Relaxed structures: VPt14Zn

In VPt14Zn, one Pt atom in 28 (site 1 of 5) was replaced by Ni, Pd or Au. All runs used one cell of 32 atoms, in which the atoms and the lattice relaxed.

VPt14Zn (P4/mmm), relaxed in r2SCAN:
{"group": "P4/mmm", "cell": {"a": 5.522, "c": 7.86}, "sites": [["Pt", "1b", 0, 0, 0.5], ["Pt", "1d", 0.5, 0.5, 0.5], ["Pt", "2e", 0, 0.5, 0.5], ["Pt", "2f", 0, 0.5, 0], ["Pt", "8r", 0.248, 0.248, 0.2409], ["V", "1a", 0, 0, 0], ["Zn", "1c", 0.5, 0.5, 0]]}

VPt14Zn (P4/mmm), relaxed in PBEsol:
{"group": "P4/mmm", "cell": {"a": 5.491, "c": 7.819}, "sites": [["Pt", "1b", 0, 0, 0.5], ["Pt", "1d", 0.5, 0.5, 0.5], ["Pt", "2e", 0, 0.5, 0.5], ["Pt", "2f", 0, 0.5, 0], ["Pt", "8r", 0.2481, 0.2481, 0.2417], ["V", "1a", 0, 0, 0], ["Zn", "1c", 0.5, 0.5, 0]]}

VPt14Zn (P4/mmm), relaxed in r2SCAN+rVV10:
{"group": "P4/mmm", "cell": {"a": 5.501, "c": 7.831}, "sites": [["Pt", "1b", 0, 0, 0.5], ["Pt", "1d", 0.5, 0.5, 0.5], ["Pt", "2e", 0, 0.5, 0.5], ["Pt", "2f", 0, 0.5, 0], ["Pt", "8r", 0.2481, 0.2481, 0.2411], ["V", "1a", 0, 0, 0], ["Zn", "1c", 0.5, 0.5, 0]]}

Ni substituting for Pt (site 1 of 5) in VPt14Zn (P4/mmm), 1 in 28, spin-polarized, relaxed in r2SCAN:
{"group": "I4/mmm", "cell": {"a": 7.791, "c": 15.683}, "sites": [["Ni", "2a", 0, 0, 0], ["Pt", "2b", 0, 0, 0.5], ["Pt", "4c", 0, 0.5, 0], ["Pt", "8f", 0.25, 0.25, 0.25], ["Pt", "8h", 0.2468, 0.2468, 0], ["Pt", "16n", 0, 0.2454, 0.1274], ["Pt", "16n", 0, 0.2489, 0.3714], ["V", "4e", 0, 0, 0.25], ["Zn", "4d", 0, 0.5, 0.25]]}

Ni substituting for Pt (site 1 of 5) in VPt14Zn (P4/mmm), 1 in 28, spin-polarized, relaxed in PBEsol:
{"group": "I4/mmm", "cell": {"a": 7.745, "c": 15.576}, "sites": [["Ni", "2a", 0, 0, 0], ["Pt", "2b", 0, 0, 0.5], ["Pt", "4c", 0, 0.5, 0], ["Pt", "8f", 0.25, 0.25, 0.25], ["Pt", "8h", 0.2467, 0.2467, 0], ["Pt", "16n", 0, 0.2453, 0.1277], ["Pt", "16n", 0, 0.2489, 0.3712], ["V", "4e", 0, 0, 0.25], ["Zn", "4d", 0, 0.5, 0.25]]}

Ni substituting for Pt (site 1 of 5) in VPt14Zn (P4/mmm), 1 in 28, spin-polarized, relaxed in r2SCAN+rVV10:
{"group": "I4/mmm", "cell": {"a": 7.761, "c": 15.621}, "sites": [["Ni", "2a", 0, 0, 0], ["Pt", "2b", 0, 0, 0.5], ["Pt", "4c", 0, 0.5, 0], ["Pt", "8f", 0.25, 0.25, 0.25], ["Pt", "8h", 0.2467, 0.2467, 0], ["Pt", "16n", 0, 0.2455, 0.1275], ["Pt", "16n", 0, 0.249, 0.3714], ["V", "4e", 0, 0, 0.25], ["Zn", "4d", 0, 0.5, 0.25]]}

Pd substituting for Pt (site 1 of 5) in VPt14Zn (P4/mmm), 1 in 28, relaxed in r2SCAN:
{"group": "I4/mmm", "cell": {"a": 7.806, "c": 15.705}, "sites": [["Pd", "2a", 0, 0, 0], ["Pt", "2b", 0, 0, 0.5], ["Pt", "4c", 0, 0.5, 0], ["Pt", "8f", 0.25, 0.25, 0.25], ["Pt", "8h", 0.2499, 0.2499, 0.5], ["Pt", "16n", 0, 0.2481, 0.1295], ["Pt", "16n", 0, 0.2482, 0.3705], ["V", "4e", 0, 0, 0.2491], ["Zn", "4d", 0, 0.5, 0.25]]}

Pd substituting for Pt (site 1 of 5) in VPt14Zn (P4/mmm), 1 in 28, relaxed in PBEsol:
{"group": "I4/mmm", "cell": {"a": 7.761, "c": 15.625}, "sites": [["Pd", "2a", 0, 0, 0], ["Pt", "2b", 0, 0, 0.5], ["Pt", "4c", 0, 0.5, 0], ["Pt", "8f", 0.25, 0.25, 0.25], ["Pt", "8h", 0.2498, 0.2498, 0], ["Pt", "16n", 0, 0.2481, 0.1291], ["Pt", "16n", 0, 0.2483, 0.3709], ["V", "4e", 0, 0, 0.2492], ["Zn", "4d", 0, 0.5, 0.25]]}

Pd substituting for Pt (site 1 of 5) in VPt14Zn (P4/mmm), 1 in 28, relaxed in r2SCAN+rVV10:
{"group": "I4/mmm", "cell": {"a": 7.777, "c": 15.647}, "sites": [["Pd", "2a", 0, 0, 0], ["Pt", "2b", 0, 0, 0.5], ["Pt", "4c", 0, 0.5, 0], ["Pt", "8f", 0.25, 0.25, 0.25], ["Pt", "8h", 0.25, 0.25, 0], ["Pt", "16n", 0, 0.2482, 0.1294], ["Pt", "16n", 0, 0.2484, 0.3706], ["V", "4e", 0, 0, 0.2492], ["Zn", "4d", 0, 0.5, 0.25]]}

Au substituting for Pt (site 1 of 5) in VPt14Zn (P4/mmm), 1 in 28, relaxed in r2SCAN:
{"group": "I4/mmm", "cell": {"a": 7.811, "c": 15.769}, "sites": [["Au", "2a", 0, 0, 0], ["Pt", "2b", 0, 0, 0.5], ["Pt", "4c", 0, 0.5, 0], ["Pt", "8f", 0.25, 0.25, 0.25], ["Pt", "8h", 0.2478, 0.2478, 0.5], ["Pt", "16n", 0, 0.248, 0.3702], ["Pt", "16n", 0, 0.2499, 0.1304], ["V", "4e", 0, 0, 0.2491], ["Zn", "4d", 0, 0.5, 0.25]]}

Au substituting for Pt (site 1 of 5) in VPt14Zn (P4/mmm), 1 in 28, relaxed in PBEsol:
{"group": "I4/mmm", "cell": {"a": 7.766, "c": 15.687}, "sites": [["Au", "2a", 0, 0, 0], ["Pt", "2b", 0, 0, 0.5], ["Pt", "4c", 0, 0.5, 0], ["Pt", "8f", 0.25, 0.25, 0.25], ["Pt", "8h", 0.2482, 0.2482, 0.5], ["Pt", "16n", 0, 0.248, 0.3707], ["Pt", "16n", 0, 0.2499, 0.13], ["V", "4e", 0, 0, 0.2492], ["Zn", "4d", 0, 0.5, 0.25]]}

Au substituting for Pt (site 1 of 5) in VPt14Zn (P4/mmm), 1 in 28, relaxed in r2SCAN+rVV10:
{"group": "I4/mmm", "cell": {"a": 7.781, "c": 15.709}, "sites": [["Au", "2a", 0, 0, 0], ["Pt", "2b", 0, 0, 0.5], ["Pt", "4c", 0, 0.5, 0], ["Pt", "8f", 0.25, 0.25, 0.25], ["Pt", "8h", 0.248, 0.248, 0.5], ["Pt", "16n", 0, 0.2481, 0.3703], ["Pt", "16n", 0, 0.2499, 0.1302], ["V", "4e", 0, 0, 0.2492], ["Zn", "4d", 0, 0.5, 0.25]]}
